Relaxed structures: NbMo6

In NbMo6, a fraction x of the Mo atoms was replaced by W. Every composition used one cell of 14 atoms with 12 of these sites, and the atoms and the lattice relaxed.

NbMo6 (C2/m), relaxed in r2SCAN (VASP):
{"group": "C2/m", "cell": {"a": 7.773, "b": 4.483, "c": 6.916, "beta": 111.92}, "sites": [["Mo", "4i", 0.0713, 0.5, 0.7139], ["Mo", "4i", 0.1439, 0, 0.4319], ["Mo", "4i", 0.2155, 0.5, 0.1462], ["Nb", "2a", 0, 0, 0]]}

NbMo6 (C2/m), relaxed in PBEsol (VASP):
{"group": "C2/m", "cell": {"a": 7.716, "b": 4.449, "c": 6.864, "beta": 111.99}, "sites": [["Mo", "4i", 0.0712, 0.5, 0.7137], ["Mo", "4i", 0.1439, 0, 0.4317], ["Mo", "4i", 0.2154, 0.5, 0.146], ["Nb", "2a", 0, 0, 0]]}

NbMo5W (Pm), relaxed in PBEsol (VASP):
{"group": "Pm", "cell": {"a": 6.875, "b": 4.453, "c": 7.722, "beta": 111.94}, "sites": [["Mo", "1a", 0.1453, 0, 0.7159], ["Mo", "1a", 0.2863, 0, 0.429], ["Mo", "1a", 0.5688, 0, 0.8559], ["Mo", "1a", 0.7138, 0, 0.5709], ["Mo", "1a", 0.8549, 0, 0.2849], ["Mo", "1b", 0.1463, 0.5, 0.2149], ["Mo", "1b", 0.286, 0.5, 0.9284], ["Mo", "1b", 0.4309, 0.5, 0.6434], ["Mo", "1b", 0.5689, 0.5, 0.3567], ["Mo", "1b", 0.7129, 0.5, 0.0713], ["Nb", "1a", 0.9996, 0, 0.0008], ["Nb", "1b", 0.0006, 0.5, 0.4993], ["W", "1a", 0.4323, 0, 0.1442], ["W", "1b", 0.8534, 0.5, 0.7844]]}

Nb2Mo7W5 (Pm), relaxed in PBEsol (VASP):
{"group": "Pm", "cell": {"a": 6.878, "b": 4.464, "c": 7.732, "beta": 111.91}, "sites": [["Mo", "1a", 0.2865, 0, 0.429], ["Mo", "1a", 0.5686, 0, 0.856], ["Mo", "1a", 0.8553, 0, 0.2851], ["Mo", "1b", 0.2863, 0.5, 0.9287], ["Mo", "1b", 0.4312, 0.5, 0.6437], ["Mo", "1b", 0.569, 0.5, 0.3566], ["Mo", "1b", 0.8543, 0.5, 0.7847], ["Nb", "1a", 0.9977, 0, 0.9992], ["Nb", "1b", 0.9991, 0.5, 0.4997], ["W", "1a", 0.1462, 0, 0.7157], ["W", "1a", 0.4314, 0, 0.1438], ["W", "1a", 0.7142, 0, 0.5711], ["W", "1b", 0.1465, 0.5, 0.2152], ["W", "1b", 0.7136, 0.5, 0.0714]]}

NbMoW5 (Cm), relaxed in PBEsol (VASP):
{"group": "Cm", "cell": {"a": 7.763, "b": 4.473, "c": 6.895, "beta": 111.94}, "sites": [["Mo", "2a", 0.1435, 0, 0.4307], ["Nb", "2a", 0.0002, 0, 0.0007], ["W", "2a", 0.0713, 0.5, 0.714], ["W", "2a", 0.2151, 0.5, 0.1452], ["W", "2a", 0.2848, 0, 0.8544], ["W", "2a", 0.3562, 0.5, 0.5685], ["W", "2a", 0.4288, 0, 0.2865]]}

NbW6 (C2/m), relaxed in r2SCAN (VASP):
{"group": "C2/m", "cell": {"a": 7.813, "b": 4.505, "c": 6.95, "beta": 112.0}, "sites": [["Nb", "2a", 0, 0, 0], ["W", "4i", 0.0713, 0.5, 0.7139], ["W", "4i", 0.1437, 0, 0.4313], ["W", "4i", 0.2152, 0.5, 0.1457]]}

NbW6 (C2/m), relaxed in PBEsol (VASP):
{"group": "C2/m", "cell": {"a": 7.769, "b": 4.477, "c": 6.908, "beta": 111.94}, "sites": [["Nb", "2a", 0, 0, 0], ["W", "4i", 0.0713, 0.5, 0.7139], ["W", "4i", 0.1436, 0, 0.4309], ["W", "4i", 0.2151, 0.5, 0.1453]]}
